Relaxed structures: InAl4P4As

In InAl4P4As, every P atom was replaced by N or Sb. Each began in the structure of InAl4P4As, and the atoms and the lattice relaxed within its symmetry.

InAl4P4As (R3m), relaxed in LDA (VASP):
{"group": "R3m", "cell": {"a": 3.931, "c": 48.17}, "sites": [["Al", "3a", 0, 0, 0.4008], ["Al", "3a", 0, 0, 0.6014], ["Al", "3a", 0, 0, 0.7984], ["Al", "3a", 0, 0, 0.9992], ["As", "3a", 0, 0, 0.0498], ["In", "3a", 0, 0, 0.2004], ["P", "3a", 0, 0, 0.2528], ["P", "3a", 0, 0, 0.4497], ["P", "3a", 0, 0, 0.6504], ["P", "3a", 0, 0, 0.847]]}

InAl4P4As (R3m), relaxed in MS2 (VASP):
{"group": "R3m", "cell": {"a": 3.953, "c": 48.538}, "sites": [["Al", "3a", 0, 0, 0.4007], ["Al", "3a", 0, 0, 0.6016], ["Al", "3a", 0, 0, 0.7983], ["Al", "3a", 0, 0, 0.9992], ["As", "3a", 0, 0, 0.0498], ["In", "3a", 0, 0, 0.2006], ["P", "3a", 0, 0, 0.2531], ["P", "3a", 0, 0, 0.4495], ["P", "3a", 0, 0, 0.6505], ["P", "3a", 0, 0, 0.8467]]}

InAl4P4As (R3m), relaxed in AM05 (SIESTA):
{"group": "R3m", "cell": {"a": 3.97, "c": 48.668}, "sites": [["Al", "3a", 0, 0, 0.4008], ["Al", "3a", 0, 0, 0.6015], ["Al", "3a", 0, 0, 0.7983], ["Al", "3a", 0, 0, 0.9992], ["As", "3a", 0, 0, 0.0499], ["In", "3a", 0, 0, 0.2004], ["P", "3a", 0, 0, 0.253], ["P", "3a", 0, 0, 0.4497], ["P", "3a", 0, 0, 0.6505], ["P", "3a", 0, 0, 0.8468]]}

InAl4N4As (R3m), relaxed in PBEsol (our DFT code):
{"group": "R3m", "cell": {"a": 3.299, "c": 42.509}, "sites": [["Al", "3a", 0, 0, 0.0109], ["Al", "3a", 0, 0, 0.1968], ["Al", "3a", 0, 0, 0.4017], ["Al", "3a", 0, 0, 0.5878], ["As", "3a", 0, 0, 0.953], ["In", "3a", 0, 0, 0.799], ["N", "3a", 0, 0, 0.1533], ["N", "3a", 0, 0, 0.3564], ["N", "3a", 0, 0, 0.5438], ["N", "3a", 0, 0, 0.7473]]}

InAl4N4As (R3m), relaxed in MS2 (VASP):
{"group": "R3m", "cell": {"a": 3.308, "c": 42.323}, "sites": [["Al", "3a", 0, 0, 0.4116], ["Al", "3a", 0, 0, 0.5986], ["Al", "3a", 0, 0, 0.8028], ["Al", "3a", 0, 0, 0.9896], ["As", "3a", 0, 0, 0.0474], ["In", "3a", 0, 0, 0.2009], ["N", "3a", 0, 0, 0.2532], ["N", "3a", 0, 0, 0.4557], ["N", "3a", 0, 0, 0.6439], ["N", "3a", 0, 0, 0.8463]]}

InAl4N4As (R3m), relaxed in HSE06 (our DFT code):
{"group": "R3m", "cell": {"a": 3.312, "c": 42.22}, "sites": [["Al", "3a", 0, 0, 0.4115], ["Al", "3a", 0, 0, 0.5985], ["Al", "3a", 0, 0, 0.803], ["Al", "3a", 0, 0, 0.9897], ["As", "3a", 0, 0, 0.0476], ["In", "3a", 0, 0, 0.2007], ["N", "3a", 0, 0, 0.2527], ["N", "3a", 0, 0, 0.4558], ["N", "3a", 0, 0, 0.6438], ["N", "3a", 0, 0, 0.8467]]}

InAl4Sb4As (R3m), relaxed in r2SCAN (our DFT code):
{"group": "R3m", "cell": {"a": 4.352, "c": 53.379}, "sites": [["Al", "3a", 0, 0, 0.0037], ["Al", "3a", 0, 0, 0.3964], ["Al", "3a", 0, 0, 0.6034], ["Al", "3a", 0, 0, 0.7965], ["As", "3a", 0, 0, 0.05], ["In", "3a", 0, 0, 0.2006], ["Sb", "3a", 0, 0, 0.2534], ["Sb", "3a", 0, 0, 0.4464], ["Sb", "3a", 0, 0, 0.6534], ["Sb", "3a", 0, 0, 0.8462]]}

InAl4Sb4As (R3m), relaxed in PBEsol (our DFT code):
{"group": "R3m", "cell": {"a": 4.339, "c": 53.164}, "sites": [["Al", "3a", 0, 0, 0.0038], ["Al", "3a", 0, 0, 0.3961], ["Al", "3a", 0, 0, 0.6034], ["Al", "3a", 0, 0, 0.7964], ["As", "3a", 0, 0, 0.0502], ["In", "3a", 0, 0, 0.2007], ["Sb", "3a", 0, 0, 0.2534], ["Sb", "3a", 0, 0, 0.4463], ["Sb", "3a", 0, 0, 0.6535], ["Sb", "3a", 0, 0, 0.8462]]}

InAl4Sb4As (R3m), relaxed in LDA (VASP):
{"group": "R3m", "cell": {"a": 4.316, "c": 52.86}, "sites": [["Al", "3a", 0, 0, 0.0038], ["Al", "3a", 0, 0, 0.3962], ["Al", "3a", 0, 0, 0.6033], ["Al", "3a", 0, 0, 0.7965], ["As", "3a", 0, 0, 0.0502], ["In", "3a", 0, 0, 0.2006], ["Sb", "3a", 0, 0, 0.2532], ["Sb", "3a", 0, 0, 0.4464], ["Sb", "3a", 0, 0, 0.6534], ["Sb", "3a", 0, 0, 0.8465]]}

InAl4Sb4As (R3m), relaxed in MS2 (VASP):
{"group": "R3m", "cell": {"a": 4.342, "c": 53.315}, "sites": [["Al", "3a", 0, 0, 0.2033], ["Al", "3a", 0, 0, 0.3968], ["Al", "3a", 0, 0, 0.6036], ["Al", "3a", 0, 0, 0.9963], ["As", "3a", 0, 0, 0.95], ["In", "3a", 0, 0, 0.7994], ["Sb", "3a", 0, 0, 0.1535], ["Sb", "3a", 0, 0, 0.3467], ["Sb", "3a", 0, 0, 0.5535], ["Sb", "3a", 0, 0, 0.7469]]}

InAl4Sb4As (R3m), relaxed in HSE06 (our DFT code):
{"group": "R3m", "cell": {"a": 4.348, "c": 53.316}, "sites": [["Al", "3a", 0, 0, 0.2035], ["Al", "3a", 0, 0, 0.3967], ["Al", "3a", 0, 0, 0.6036], ["Al", "3a", 0, 0, 0.9963], ["As", "3a", 0, 0, 0.95], ["In", "3a", 0, 0, 0.7995], ["Sb", "3a", 0, 0, 0.1537], ["Sb", "3a", 0, 0, 0.3466], ["Sb", "3a", 0, 0, 0.5535], ["Sb", "3a", 0, 0, 0.7467]]}

InAl4Sb4As (R3m), relaxed in AM05 (SIESTA):
{"group": "R3m", "cell": {"a": 4.36, "c": 53.409}, "sites": [["Al", "3a", 0, 0, 0.0036], ["Al", "3a", 0, 0, 0.3963], ["Al", "3a", 0, 0, 0.6033], ["Al", "3a", 0, 0, 0.7965], ["As", "3a", 0, 0, 0.0501], ["In", "3a", 0, 0, 0.2006], ["Sb", "3a", 0, 0, 0.2534], ["Sb", "3a", 0, 0, 0.4465], ["Sb", "3a", 0, 0, 0.6534], ["Sb", "3a", 0, 0, 0.8463]]}
